Relaxed structures: Rb2PdC2

In Rb2PdC2, a fraction x of the Pd atoms was replaced by Pt. Every composition used one cell of 10 atoms with 2 of these sites, and the atoms and the lattice relaxed.

Rb2PtC2 (P-3m1), relaxed in PBE (VASP):
{"group": "P-3m1", "cell": {"a": 5.476, "c": 5.234}, "sites": [["C", "2c", 0, 0, 0.378], ["Pt", "1a", 0, 0, 0], ["Rb", "2d", "1/3", "2/3", 0.2748]]}
